Relaxed structures: Ti6GeSi2

One point defect at a time was put into Ti6GeSi2: Ti vacancy (4-fold site); Ge vacancy. The perfect cell has 54 atoms. Its lattice was held, and the atoms relaxed.

Ti6GeSi2 (P31m), relaxed in r2SCAN:
{"group": "P31m", "cell": {"a": 6.901, "c": 3.459}, "sites": [["Ge", "1a", 0, 0, 0.0002], ["Si", "2b", "1/3", "2/3", 0.5], ["Ti", "3c", 0, 0.2642, 0.5003], ["Ti", "3c", 0, 0.5942, 0.9997]]}

Ti6GeSi2 (P31m), relaxed in PBEsol:
{"group": "P31m", "cell": {"a": 6.864, "c": 3.42}, "sites": [["Ge", "1a", 0, 0, 0.9998], ["Si", "2b", "1/3", "2/3", 0.5], ["Ti", "3c", 0, 0.405, 0.0003], ["Ti", "3c", 0, 0.7349, 0.4998]]}

Ti6GeSi2 (P31m), relaxed in r2SCAN+SOC:
{"group": "P31m", "cell": {"a": 6.901, "c": 3.459}, "sites": [["Ge", "1a", 0, 0, 0.0002], ["Si", "2b", "1/3", "2/3", 0.5], ["Ti", "3c", 0, 0.2642, 0.5003], ["Ti", "3c", 0, 0.5942, 0.9997]]}

A neutral Ti vacancy (4-fold site) in Ti6GeSi2 (P31m), 54-atom cell, relaxed in r2SCAN:
53
Lattice="6.9012 0 6.9187 -3.4506 5.9766 6.9187 -3.4506 -5.9766 6.9187" pbc="T T T"
Ti -1.392 -2.414 3.45
Ti 2.843 0 3.436
Ti -1.392 2.414 3.45
Ge 0.022 0 3.466
Ti 0.927 -1.58 5.196
Ti -1.822 0 5.199
Ti 5.091 0 5.24
Ti 0.927 1.58 5.196
Ti -1.38 -2.437 6.913
Ge 0.008 0 6.937
Ti 2.805 0 6.93
Ti -1.38 2.437 6.913
Si 0.043 -4.019 8.649
Si -3.427 -2.017 8.645
Ti 0.924 -1.616 8.647
Ti 5.111 0 8.638
Ti 0.924 1.616 8.647
Si -3.427 2.017 8.645
Si 0.043 4.019 8.649
Ti -2.489 -4.409 8.651
Si 3.464 -1.987 8.655
Ti -1.829 0 8.657
Si 3.464 1.987 8.655
Ti -2.489 4.409 8.651
Ti -4.112 0 10.336
Ti -1.377 -2.429 10.371
Ge 0.035 0 10.369
Ti 2.806 0 10.391
Ti -1.377 2.429 10.371
Ti 2.038 -3.5 10.45
Ti 2.038 3.5 10.45
Ti -1.823 0 12.045
Si 0.02 -3.981 12.098
Si -3.46 -1.985 12.11
Si 3.448 -1.996 12.12
Si -3.46 1.985 12.11
Si 3.448 1.996 12.12
Si 0.02 3.981 12.098
Ti 0.874 -1.511 12.211
Ti 0.874 1.511 12.211
Ti 2.07 -3.561 13.842
Ti -1.421 -2.461 13.785
Ge -6.843 0 13.822
Ti -1.421 2.461 13.785
Ti 2.07 3.561 13.842
Ti -4.06 0 13.85
Ti 2.802 0 13.865
Ge -0.303 0 14.033
Ti 0.944 -1.597 15.56
Ti 0.944 1.597 15.56
Ge -0.281 0 17.099
Ti 0.883 -1.527 18.913
Ti 0.883 1.527 18.913

A neutral Ti vacancy (4-fold site) in Ti6GeSi2 (P31m), 54-atom cell, relaxed in PBEsol:
53
Lattice="6.864 0 6.8405 -3.432 5.9444 6.8405 -3.432 -5.9444 6.8405" pbc="T T T"
Ti -1.383 -2.393 3.411
Ge 0.023 0 3.426
Ti 2.825 0 3.403
Ti -1.383 2.393 3.411
Ti 0.928 -1.576 5.136
Ti -1.817 0 5.142
Ti 0.928 1.576 5.136
Ti 5.06 0 5.181
Ti -1.365 -2.422 6.832
Ti -1.365 2.422 6.832
Ge 0.011 0 6.858
Ti 2.788 0 6.853
Si -3.403 -2.01 8.546
Ti 5.082 0 8.535
Si -3.403 2.01 8.546
Ti -2.463 -4.383 8.551
Si 0.055 -4.008 8.553
Si 3.446 -1.974 8.558
Ti 0.92 -1.611 8.553
Ti -1.819 0 8.565
Ti 0.92 1.611 8.553
Si 3.446 1.974 8.558
Si 0.055 4.008 8.553
Ti -2.463 4.383 8.551
Ti -4.087 0 10.212
Ti 2.031 -3.475 10.325
Ti -1.362 -2.415 10.254
Ge 0.043 0 10.26
Ti 2.789 0 10.275
Ti -1.362 2.415 10.254
Ti 2.031 3.475 10.325
Ti -1.822 0 11.903
Si 0.023 -3.955 11.961
Si -3.447 -1.977 11.969
Si 3.43 -1.988 11.986
Si -3.447 1.977 11.969
Si 3.43 1.988 11.986
Si 0.023 3.955 11.961
Ti 0.865 -1.494 12.104
Ti 0.865 1.494 12.104
Ti -1.414 -2.453 13.638
Ti -1.414 2.453 13.638
Ti 2.064 -3.548 13.687
Ge -6.798 0 13.66
Ti -4.04 0 13.687
Ti 2.797 0 13.715
Ti 2.064 3.548 13.687
Ge -0.371 0 13.918
Ti 0.949 -1.589 15.38
Ti 0.949 1.589 15.38
Ge -0.335 0 16.864
Ti 0.871 -1.513 18.671
Ti 0.871 1.513 18.671

A neutral Ti vacancy (4-fold site) in Ti6GeSi2 (P31m), 54-atom cell, relaxed in r2SCAN+SOC:
53
Lattice="6.9011 0 6.9185 -3.4505 5.9765 6.9185 -3.4505 -5.9765 6.9185" pbc="T T T"
Ti -1.392 -2.414 3.45
Ti 2.843 0 3.436
Ti -1.392 2.414 3.45
Ge 0.022 0 3.466
Ti 0.927 -1.58 5.196
Ti -1.822 0 5.199
Ti 5.091 0 5.239
Ti 0.927 1.58 5.196
Ti -1.38 -2.437 6.913
Ge 0.008 0 6.937
Ti 2.805 0 6.93
Ti -1.38 2.437 6.913
Si 0.043 -4.019 8.649
Si -3.427 -2.017 8.644
Ti 0.924 -1.617 8.647
Ti 5.111 0 8.638
Ti 0.924 1.617 8.647
Si -3.427 2.017 8.644
Si 0.043 4.019 8.649
Ti -2.488 -4.41 8.65
Si 3.464 -1.987 8.654
Ti -1.83 0 8.657
Si 3.464 1.987 8.654
Ti -2.488 4.41 8.65
Ti -4.111 0 10.335
Ti -1.377 -2.429 10.371
Ge 0.035 0 10.369
Ti 2.806 0 10.391
Ti -1.377 2.429 10.371
Ti 2.038 -3.5 10.45
Ti 2.038 3.5 10.45
Ti -1.823 0 12.045
Si 0.02 -3.981 12.098
Si -3.46 -1.985 12.11
Si 3.448 -1.996 12.12
Si -3.46 1.985 12.11
Si 3.448 1.996 12.12
Si 0.02 3.981 12.098
Ti 0.874 -1.512 12.21
Ti 0.874 1.512 12.21
Ti 2.07 -3.561 13.842
Ti -1.421 -2.461 13.785
Ge -6.843 0 13.822
Ti -4.06 0 13.85
Ti -1.421 2.461 13.785
Ti 2.07 3.561 13.842
Ti 2.802 0 13.864
Ge -0.302 0 14.033
Ti 0.944 -1.597 15.56
Ti 0.944 1.597 15.56
Ge -0.281 0 17.099
Ti 0.883 -1.527 18.912
Ti 0.883 1.527 18.912

A neutral Ge vacancy in Ti6GeSi2 (P31m), 54-atom cell, relaxed in r2SCAN:
{"group": "R3m", "cell": {"a": 11.953, "c": 20.756}, "sites": [["Ge", "3a", 0, 0, 0.1611], ["Ge", "3a", 0, 0, 0.3327], ["Ge", "3a", 0, 0, 0.5], ["Ge", "3a", 0, 0, 0.6671], ["Ge", "3a", 0, 0, 0.8391], ["Si", "18c", 0.0005, 0.3355, 0.4177], ["Si", "18c", 0.0013, 0.3342, 0.5822], ["Ti", "9b", 0.0498, 0.5249, 0.6661], ["Ti", "9b", 0.0623, 0.5311, 0.1678], ["Ti", "9b", 0.0628, 0.5314, 0.0003], ["Ti", "9b", 0.0629, 0.5315, 0.8321], ["Ti", "9b", 0.0636, 0.5318, 0.5003], ["Ti", "9b", 0.0643, 0.5321, 0.3338], ["Ti", "9b", 0.1618, 0.0809, 0.069], ["Ti", "9b", 0.1622, 0.0811, 0.9311], ["Ti", "9b", 0.173, 0.0865, 0.2474], ["Ti", "9b", 0.1735, 0.0868, 0.7527], ["Ti", "9b", 0.1763, 0.0881, 0.4167], ["Ti", "9b", 0.1773, 0.0886, 0.5832]]}

A neutral Ge vacancy in Ti6GeSi2 (P31m), 54-atom cell, relaxed in PBEsol:
{"group": "R3m", "cell": {"a": 11.889, "c": 20.522}, "sites": [["Ge", "3a", 0, 0, 0.1613], ["Ge", "3a", 0, 0, 0.3326], ["Ge", "3a", 0, 0, 0.4999], ["Ge", "3a", 0, 0, 0.6671], ["Ge", "3a", 0, 0, 0.839], ["Si", "18c", 0.0003, 0.3357, 0.4177], ["Si", "18c", 0.0018, 0.3343, 0.5822], ["Ti", "9b", 0.0503, 0.5251, 0.6661], ["Ti", "9b", 0.0629, 0.5315, 0.0002], ["Ti", "9b", 0.063, 0.5315, 0.1675], ["Ti", "9b", 0.0633, 0.5317, 0.8322], ["Ti", "9b", 0.0642, 0.5321, 0.5004], ["Ti", "9b", 0.0647, 0.5324, 0.3337], ["Ti", "9b", 0.1616, 0.0808, 0.0688], ["Ti", "9b", 0.162, 0.081, 0.9314], ["Ti", "9b", 0.174, 0.087, 0.2474], ["Ti", "9b", 0.1741, 0.0871, 0.7528], ["Ti", "9b", 0.1771, 0.0885, 0.4165], ["Ti", "9b", 0.1777, 0.0889, 0.5832]]}

A neutral Ge vacancy in Ti6GeSi2 (P31m), 54-atom cell, relaxed in r2SCAN+SOC:
{"group": "R3m", "cell": {"a": 11.953, "c": 20.756}, "sites": [["Ge", "3a", 0, 0, 0.1611], ["Ge", "3a", 0, 0, 0.3327], ["Ge", "3a", 0, 0, 0.5], ["Ge", "3a", 0, 0, 0.6671], ["Ge", "3a", 0, 0, 0.8391], ["Si", "18c", 0.0005, 0.3355, 0.4177], ["Si", "18c", 0.0013, 0.3342, 0.5822], ["Ti", "9b", 0.0498, 0.5249, 0.6661], ["Ti", "9b", 0.0623, 0.5311, 0.1678], ["Ti", "9b", 0.0628, 0.5314, 0.0003], ["Ti", "9b", 0.0629, 0.5315, 0.8321], ["Ti", "9b", 0.0636, 0.5318, 0.5003], ["Ti", "9b", 0.0643, 0.5321, 0.3338], ["Ti", "9b", 0.1617, 0.0809, 0.069], ["Ti", "9b", 0.1622, 0.0811, 0.9311], ["Ti", "9b", 0.173, 0.0865, 0.2474], ["Ti", "9b", 0.1735, 0.0868, 0.7527], ["Ti", "9b", 0.1763, 0.0881, 0.4167], ["Ti", "9b", 0.1773, 0.0886, 0.5832]]}
